Relaxed structures: NiAuSn8

In NiAuSn8, every Au atom was replaced by Co, Cu, Pd or Ag. Each began in the structure of NiAuSn8, and the atoms and the lattice relaxed within its symmetry.

NiCoSn8 (C222), relaxed in r2SCAN (VASP):
{"group": "C222", "cell": {"a": 6.255, "b": 11.855, "c": 6.135}, "sites": [["Co", "2a", 0, 0, 0], ["Ni", "2c", 0, 0.5, 0.5], ["Sn", "8l", 0.1977, 0.1266, 0.6996], ["Sn", "8l", 0.2013, 0.374, 0.1989]]}

NiAgSn8 (C222), relaxed in r2SCAN (VASP):
{"group": "C222", "cell": {"a": 6.453, "b": 11.611, "c": 6.476}, "sites": [["Ag", "2a", 0, 0, 0], ["Ni", "2c", 0, 0.5, 0.5], ["Sn", "8l", 0.1567, 0.3723, 0.1847], ["Sn", "8l", 0.1843, 0.1245, 0.6578]]}

NiCoSn8 (C222), held on the lattice of NiAuSn8, relaxed in r2SCAN (VASP):
{"group": "C222", "cell": {"a": 6.442, "b": 11.556, "c": 6.472}, "sites": [["Co", "2a", 0, 0, 0], ["Ni", "2c", 0, 0.5, 0.5], ["Sn", "8l", 0.1804, 0.1225, 0.6824], ["Sn", "8l", 0.1867, 0.3788, 0.1782]]}

NiCoSn8 (C222), held on the lattice of NiAuSn8, relaxed in PBEsol (VASP):
{"group": "C222", "cell": {"a": 6.398, "b": 11.424, "c": 6.426}, "sites": [["Co", "2a", 0, 0, 0], ["Ni", "2c", 0, 0.5, 0.5], ["Sn", "8l", 0.1736, 0.1218, 0.6785], ["Sn", "8l", 0.1795, 0.3795, 0.1736]]}
